Computed properties of Mo2Re2SSe7 (Cm)

The starting structure is that of MoSe2 (P6_3/mmc), with 1/8 of the Se replaced by S and 1/2 of the Mo replaced by Re in one ordered arrangement.

How was it computed?
We optimised the atoms and lattice with plane-wave r2SCAN+D3(BJ) in VASP, keeping the symmetry. For comparison we relaxed it with rev-vdW-DF2 (VASP).

Computing times, on virtual CPUs of a shared Intel Xeon server
Method | k-points | One run
r2SCAN+D3(BJ) (VASP) | 10×6×10 | not given
r2SCAN+D3(BJ) (GPAW) | 10×6×10 | 64 min on 8 CPUs
rev-vdW-DF2 (VASP) | 10×6×10 | not given
r2SCAN+rVV10 (VASP) | 10×6×10 | not given
One run is the wall time to compute the 12-atom cell from scratch, at fixed geometry with those k-points, plus any analysis of its bands, orbitals and charges, which differs between methods.

A machine-learned potential finds that this structure, once disturbed, distorts and gains at least 10 meV per atom. The formation energy's elemental references include the S8 molecule. The density of states is a broadened average over interpolated bands, and can be 20% or more from the value at the Fermi level itself. The k-mesh alone can make changes of about 3% in the density of states, so its trend here is hardly resolved.

Where are the atoms?
data_Mo2Re2SSe7
_symmetry_space_group_name_H-M 'Cm'
_symmetry_Int_Tables_number 8
_cell_length_a 26.548
_cell_length_b 3.218
_cell_length_c 5.777
_cell_angle_alpha 90
_cell_angle_beta 102.56
_cell_angle_gamma 90
loop_
_atom_site_label
_atom_site_fract_x
_atom_site_fract_y
_atom_site_fract_z
S1 0.6906 0 0.0203
Se1 0.5563 0 0.8894
Se2 0.3097 0 0.971
Se3 0.4384 0 0.1008
Se4 0.0702 0 0.4192
Se5 0.8096 0 0.4716
Se6 0.1845 0 0.5319
Se7 0.9382 0 0.5988
Mo1 0.8739 0 0.2041
Mo2 0.3741 0 0.7048
Re1 0.1273 0 0.8411
Re2 0.6272 0 0.247

What does the calculation predict?
Formation energy (eV/atom): r2SCAN+D3(BJ) gives −0.524, rev-vdW-DF2 gives −0.469
Volume per atom (Å³): r2SCAN+D3(BJ) gives 20.07, rev-vdW-DF2 gives 20.13
Density of states within 0.4 eV of E_F (states/eV per atom): r2SCAN+D3(BJ) gives 0.18, rev-vdW-DF2 gives 0.19

It has no band gap in r2SCAN+D3(BJ), and the states at the Fermi level are mainly Re d.